PtCo2As2 (Ibam)

The starting structure is that of Pt3Sb2 (Ibam), with the Pt on one of its sites replaced by Co, and Sb replaced by As.

Method
VASP relaxed the atoms and the lattice in PBE, with PBE PAW potentials (Co, As, Pt), a 520 eV cutoff, Gaussian smearing of 0.1 eV and 7×7×7 k-points along the computed cell's own vectors. The spins are collinear and spin–orbit coupling is left out, so no moment has an orbital part. An atom's moment is the part within a sphere round it, so the atoms' moments needn't add up to the cell's.

Computing times, on virtual CPUs of a shared server
Method | k-points | Work | Runs | Total CPU time
PBE (VASP) | 7×7×7 | 1 cell of 10 atoms, relaxed | 7 | 7.5 h
A total includes any relaxation, mostly from another method's geometry, and further runs for band edges, spin states, other properties or references, whose cells and meshes can differ.

A machine-learned potential finds that the relaxed structure, once disturbed, distorts and gains about 36 meV per atom or more. The PBE formation energy is against the pure elements, each relaxed by the same method, and has no fitted corrections. In a test on known compounds, such values lay typically 0.05 eV per atom from measured enthalpies, and over 0.18 in one case of ten. It doesn't show whether the crystal is stable against other compounds.

Results
Net spin moment of the 10-atom cell: PBE gives 0.00 μB
Formation energy: PBE gives −0.091 eV/atom
Volume: PBE gives 14.63 Å³ per atom

In PBE the state given has no atom with a moment of 0.1 μB or more, and no gap or one of under 0.1 eV. Its spins started with sizes of 2.5 μB on Co. The crystal was first relaxed from a start with parallel spins, and two other patterns of signs were then tried at that geometry. Both ended with much the same moments as the first. An order that wasn't tried may lie lower. The relaxation kept the symmetry of the atoms and their starting spins. Any distortions of under 0.02 Å were then averaged out.

Structure
The crystal is orthorhombic, Ibam (No. 72), with a = 6.097 Å, b = 9.295 Å, c = 5.161 Å. These and the sites are of the conventional cell, and the computed one has 10 atoms.

Element | Site | Position | Spin moment in PBE (μB)
Co | 8j | 0.3559, 0.0996, 0 | 0.00
As | 8j | 0.2205, 0.3384, 0 | 0.00
Pt | 4a | 0, 0, 1/4 | 0.00